Relaxed structures: Sc8Cd3Ag

Shear strain was applied to Sc8Cd3Ag between [010] and [100]. The strain is the decrease of the right angle between them, in hundredths of a radian. Indices refer to the conventional cell of the ordered crystal (C2/m). On the tetragonal axes of the simpler crystal in which Ag and Cd aren't told apart, [010] is of the type <110> and [100] is of the type <110>. Only the atoms relaxed in the strained cells.

Sc8Cd3Ag (C2/m), +1.12% shear strain between [010] and [100], relaxed in r2SCAN (VASP):
{"group": "P-1", "cell": {"a": 6.5, "b": 6.573, "c": 6.795, "alpha": 103.96, "beta": 103.81, "gamma": 90.02}, "sites": [["Ag", "1a", 0, 0, 0], ["Cd", "1c", 0, 0.5, 0], ["Cd", "1d", 0.5, 0, 0], ["Cd", "1e", 0.5, 0.5, 0], ["Sc", "2i", 0.1689, 0.6735, 0.6843], ["Sc", "2i", 0.1691, 0.1689, 0.6873], ["Sc", "2i", 0.3268, 0.3265, 0.316], ["Sc", "2i", 0.3268, 0.8314, 0.316]]}

Sc8Cd3Ag (C2/m), +1.12% shear strain between [010] and [100], relaxed in PBEsol (VASP):
{"group": "P-1", "cell": {"a": 6.411, "b": 6.483, "c": 6.704, "alpha": 103.95, "beta": 103.79, "gamma": 90.04}, "sites": [["Ag", "1a", 0, 0, 0], ["Cd", "1c", 0, 0.5, 0], ["Cd", "1d", 0.5, 0, 0], ["Cd", "1e", 0.5, 0.5, 0], ["Sc", "2i", 0.1683, 0.6724, 0.6814], ["Sc", "2i", 0.1688, 0.1687, 0.6854], ["Sc", "2i", 0.3276, 0.3274, 0.3189], ["Sc", "2i", 0.3278, 0.8319, 0.3189]]}

Sc8Cd3Ag (C2/m), +2.25% shear strain between [010] and [100], relaxed in r2SCAN (VASP):
{"group": "P-1", "cell": {"a": 6.463, "b": 6.61, "c": 6.795, "alpha": 104.04, "beta": 103.73, "gamma": 90.02}, "sites": [["Ag", "1a", 0, 0, 0], ["Cd", "1c", 0, 0.5, 0], ["Cd", "1d", 0.5, 0, 0], ["Cd", "1e", 0.5, 0.5, 0], ["Sc", "2i", 0.169, 0.6737, 0.6845], ["Sc", "2i", 0.1693, 0.1688, 0.6873], ["Sc", "2i", 0.3269, 0.3264, 0.3161], ["Sc", "2i", 0.327, 0.8316, 0.3162]]}

Sc8Cd3Ag (C2/m), +2.25% shear strain between [010] and [100], relaxed in PBEsol (VASP):
{"group": "P-1", "cell": {"a": 6.375, "b": 6.52, "c": 6.704, "alpha": 104.03, "beta": 103.71, "gamma": 90.04}, "sites": [["Ag", "1a", 0, 0, 0], ["Cd", "1c", 0, 0.5, 0], ["Cd", "1d", 0.5, 0, 0], ["Cd", "1e", 0.5, 0.5, 0], ["Sc", "2i", 0.1684, 0.6725, 0.6815], ["Sc", "2i", 0.1689, 0.1686, 0.6853], ["Sc", "2i", 0.3277, 0.3274, 0.319], ["Sc", "2i", 0.3279, 0.832, 0.3191]]}

Sc8Cd3Ag (C2/m), +3.38% shear strain between [010] and [100], relaxed in r2SCAN (VASP):
{"group": "P-1", "cell": {"a": 6.426, "b": 6.647, "c": 6.795, "alpha": 104.12, "beta": 103.65, "gamma": 90.02}, "sites": [["Ag", "1a", 0, 0, 0], ["Cd", "1c", 0, 0.5, 0], ["Cd", "1d", 0.5, 0, 0], ["Cd", "1e", 0.5, 0.5, 0], ["Sc", "2i", 0.1691, 0.6737, 0.6845], ["Sc", "2i", 0.1694, 0.1687, 0.6873], ["Sc", "2i", 0.327, 0.3263, 0.3161], ["Sc", "2i", 0.3271, 0.8317, 0.3163]]}

Sc8Cd3Ag (C2/m), +3.38% shear strain between [010] and [100], relaxed in PBEsol (VASP):
{"group": "P-1", "cell": {"a": 6.338, "b": 6.556, "c": 6.704, "alpha": 104.11, "beta": 103.63, "gamma": 90.04}, "sites": [["Ag", "1a", 0, 0, 0], ["Cd", "1c", 0, 0.5, 0], ["Cd", "1d", 0.5, 0, 0], ["Cd", "1e", 0.5, 0.5, 0], ["Sc", "2i", 0.1684, 0.6725, 0.6815], ["Sc", "2i", 0.169, 0.1685, 0.6851], ["Sc", "2i", 0.3278, 0.3274, 0.3191], ["Sc", "2i", 0.3281, 0.8321, 0.3194]]}
